Relaxed structures: AgInO2

In AgInO2, one Ag atom in 7 was replaced by Sc or Rh. All runs used one cell of 28 atoms, in which the atoms and the lattice relaxed.

Sc substituting for Ag in AgInO2 (R-3m), 1 in 7, relaxed in r2SCAN:
{"group": "R-3", "cell": {"a": 8.712, "c": 19.065}, "sites": [["Ag", "18f", 0.055, 0.2467, 0.6673], ["In", "3b", 0, 0, 0.5], ["In", "18f", 0.0475, 0.2401, 0.167], ["O", "6c", 0, 0, 0.1041], ["O", "18f", 0.0469, 0.2352, 0.778], ["O", "18f", 0.0497, 0.2389, 0.5569], ["Sc", "3a", 0, 0, 0]]}

Sc substituting for Ag in AgInO2 (R-3m), 1 in 7, relaxed in PBEsol:
{"group": "R-3", "cell": {"a": 8.71, "c": 18.94}, "sites": [["Ag", "18f", 0.0555, 0.2478, 0.6671], ["In", "3b", 0, 0, 0.5], ["In", "18f", 0.0475, 0.2399, 0.1675], ["O", "6c", 0, 0, 0.1043], ["O", "18f", 0.0475, 0.2364, 0.777], ["O", "18f", 0.0503, 0.2395, 0.5575], ["Sc", "3a", 0, 0, 0]]}

Sc substituting for Ag in AgInO2 (R-3m), 1 in 7, relaxed in r2SCAN+rVV10:
{"group": "R-3", "cell": {"a": 8.666, "c": 19.038}, "sites": [["Ag", "18f", 0.0536, 0.2452, 0.6673], ["In", "3b", 0, 0, 0.5], ["In", "18f", 0.0475, 0.24, 0.1669], ["O", "6c", 0, 0, 0.1042], ["O", "18f", 0.0469, 0.2352, 0.7777], ["O", "18f", 0.0493, 0.2387, 0.5571], ["Sc", "3a", 0, 0, 0]]}

Rh substituting for Ag in AgInO2 (R-3m), 1 in 7, spin-polarized, relaxed in r2SCAN:
{"group": "R-3", "cell": {"a": 8.692, "c": 18.929}, "sites": [["Ag", "18f", 0.0532, 0.8101, 0.6675], ["In", "3b", 0, 0, 0.5], ["In", "18f", 0.0474, 0.8072, 0.1659], ["O", "6c", 0, 0, 0.1038], ["O", "18f", 0.0463, 0.8126, 0.7786], ["O", "18f", 0.0488, 0.8105, 0.5567], ["Rh", "3a", 0, 0, 0]]}

Rh substituting for Ag in AgInO2 (R-3m), 1 in 7, spin-polarized, relaxed in PBEsol:
{"group": "R-3", "cell": {"a": 8.678, "c": 18.8}, "sites": [["Ag", "18f", 0.0613, 0.2561, 0.6672], ["In", "3b", 0, 0, 0.5], ["In", "18f", 0.0474, 0.2396, 0.1666], ["O", "6c", 0, 0, 0.1039], ["O", "18f", 0.0472, 0.2353, 0.7775], ["O", "18f", 0.0497, 0.2392, 0.5571], ["Rh", "3a", 0, 0, 0]]}

Rh substituting for Ag in AgInO2 (R-3m), 1 in 7, spin-polarized, relaxed in r2SCAN+rVV10:
{"group": "R-3", "cell": {"a": 8.647, "c": 18.897}, "sites": [["Ag", "18f", 0.0528, 0.8101, 0.6675], ["In", "3b", 0, 0, 0.5], ["In", "18f", 0.0474, 0.8073, 0.1659], ["O", "6c", 0, 0, 0.1038], ["O", "18f", 0.0463, 0.8125, 0.7783], ["O", "18f", 0.0486, 0.8104, 0.557], ["Rh", "3a", 0, 0, 0]]}
